Relaxed structures: Be2Cu

In Be2Cu, one Cu atom in 8 was replaced by Ni or Zn. All runs used one cell of 24 atoms, in which the atoms and the lattice relaxed.

Ni substituting for Cu in Be2Cu (Fd-3m), 1 in 8, relaxed in PBE (VASP):
{"group": "P-43m", "cell": {"a": 5.987}, "sites": [["Be", "4e", 0.1255, 0.1255, 0.8745], ["Be", "12i", 0.1289, 0.377, 0.623], ["Cu", "3d", 0, 0, 0.5], ["Cu", "4e", 0.2498, 0.2498, 0.2498], ["Ni", "1b", 0.5, 0.5, 0.5]]}

Zn substituting for Cu in Be2Cu (Fd-3m), 1 in 8, relaxed in PBE (VASP):
{"group": "P-43m", "cell": {"a": 6.027}, "sites": [["Be", "4e", 0.1244, 0.1244, 0.8756], ["Be", "12i", 0.1214, 0.3731, 0.6269], ["Cu", "3d", 0, 0, 0.5], ["Cu", "4e", 0.2498, 0.2498, 0.2498], ["Zn", "1b", 0.5, 0.5, 0.5]]}
